Monoclinic MgHgZn4O6 from first principles

This crystal was built from CdZn2O3 (Cm; itself made from ZnO by substitution) by replacing Cd by Mg, then replacing 50% of the Mg by Hg in an ordered pattern.

How was it computed?
The geometry is from PBEsol (VASP, 520 eV cutoff) under symmetry constraints. Single-point runs followed with the hybrid PBE0 (VASP). Values from the machine-learned potential SevenNet-l3i5 follow a separate relaxation.

Computing times, on virtual CPUs of a shared server
Method | k-points | Work | Runs | Total CPU time
PBEsol (VASP) | 7×5×7 | 3 cells of 12 atoms, relaxed | 40 | 2.6 h
r2SCAN (VASP) | 7×5×7 | 3 cells of 12 atoms, fixed geometry | 11 | 2.4 h
PBE0 (VASP) | 4×3×4 | 2 cells of 12 atoms, fixed geometry | 2 | 4.5 h
SevenNet-l3i5 | n/a | 3 cells of 12 atoms, relaxed, some with phonons and elastic constants | 308 | 5.8 min
This crystal was computed as one of a series. A total includes any relaxation, mostly from another method's geometry, and further runs for band edges, spin states, other properties or references, whose cells and meshes can differ.

Spin-orbit coupling is left out of the properties listed below, though the crystal holds Hg.

Where are the atoms?
The crystal is monoclinic, Cm (No. 8), with a = 17.218 Å, b = 3.268 Å, c = 5.717 Å, β = 109.0°. Its sites are O 2a (0.0494, 0, 0.414), 2a (0.5522, 0, 0.854), 2a (0.7084, 0, 0.372), 2a (0.8587, 0, 0.852), 2a (0.2091, 0, 0.881), 2a (0.3763, 0, 0.371); Zn 2a (0.4998, 0, 0.500), 2a (0.8306, 0, 0.487), 2a (0.1715, 0, 0.513), 2a (0.3290, 0, 0.000); Hg 2a (0.9946, 0, 0.007); Mg 2a (0.6704, 0, 0.002).

What does the calculation predict?
Method | Band gap (eV) | Formation energy (eV/atom) | Volume per atom (Å³) | Bulk modulus (GPa)
PBEsol | 0.12 | −1.448 | 12.67 | n/a
PBE0 | 2.25 | n/a | n/a | n/a
SevenNet-l3i5 | n/a | −1.387 | 13.29 | 115

The PBEsol gap is so narrow that the bands may be crossed or inverted.

What is known of its stability?
At 0 K, SevenNet-l3i5 finds no imaginary vibration in a supercell of 24 atoms. Its PBEsol energy of mixing from MgZn2O3 and HgZn2O3 in the Cm structure is +4 meV/atom.